Crystal record: NbTeSeI2 (C2/m)

The starting structure is a calculated one, made by putting other elements into a structure from the Materials Project or the Crystallography Open Database and relaxing it with the learned potential PET-OMat.

Method
We optimised the atoms and lattice with plane-wave HSE06+D3 in VASP, keeping the symmetry. For comparison we relaxed it with r2SCAN+D3(BJ) (VASP) and the machine-learned potential MACE-MPA-0+D3(BJ).

Computing times, on virtual CPUs of a shared Intel Xeon server
Method | k-points | One run
HSE06+D3 (VASP) | 2×2×2 | 6 min on 8 CPUs
r2SCAN+D3(BJ) (VASP) | 5×5×4 | 2.9 min on 8 CPUs
r2SCAN (VASP) | 5×5×4 | 7.8 min on 2 CPUs
TASK (VASP) | 5×5×4 | 7.7 min on 2 CPUs
HSEsol (VASP) | 3×3×2 | 4.3 min on 16 CPUs
MACE-MPA-0+D3(BJ) | n/a | under 1 s on 1 CPU
One run is the wall time to compute the 10-atom cell from scratch, at fixed geometry with those k-points, plus any analysis of its bands, orbitals and charges, which differs between methods. Semilocal runs correct the energies, forces and stresses of HSE06+D3 (VASP) for a coarse k-mesh, and a single run's time leaves them out.

Spin-orbit coupling is left out of the properties listed below, though the crystal holds I and Te. The formation energy's elemental references include the I2 molecule. HSE06+D3 (VASP): In tests on layered crystals, this functional mostly had a layer's own lattice within 1%, but put the layers 2 to 3% too far apart. The HSE06+D3 k-mesh is coarse, which can put its gap about 0.05 eV off.

Structure
data_NbTeSeI2
_symmetry_space_group_name_H-M 'C2/m'
_symmetry_Int_Tables_number 12
_cell_length_a 7.147
_cell_length_b 12.219
_cell_length_c 7.991
_cell_angle_alpha 90
_cell_angle_beta 113.56
_cell_angle_gamma 90
loop_
_atom_site_label
_atom_site_fract_x
_atom_site_fract_y
_atom_site_fract_z
Se1 0.327 0 0.1062
Nb1 0 0.121 0
Te1 0.1674 0 0.327
I1 0.2837 0.2934 0.2224

Properties
Property | HSE06+D3 | r2SCAN+D3(BJ) | MACE-MPA-0+D3(BJ)
Band gap (eV) | 1.36 | 0.70 | n/a
Formation energy (eV/atom) | n/a | −0.721 | −0.688
Volume per atom (Å³) | 31.98 | 31.64 | 30.23
Bulk modulus (GPa) | n/a | n/a | 30
Harmonic-mean electron mass (m_e) | n/a | 0.675 | n/a

In HSE06+D3 the gap is indirect; the conduction edge is mainly Te p and Se p. Rev-vdW-DF2 in the program VASP disagrees on the band gap, giving 0.32 eV.

Stability
At 0 K, MACE-MPA-0+D3(BJ) finds no imaginary vibration in a supercell of 80 atoms.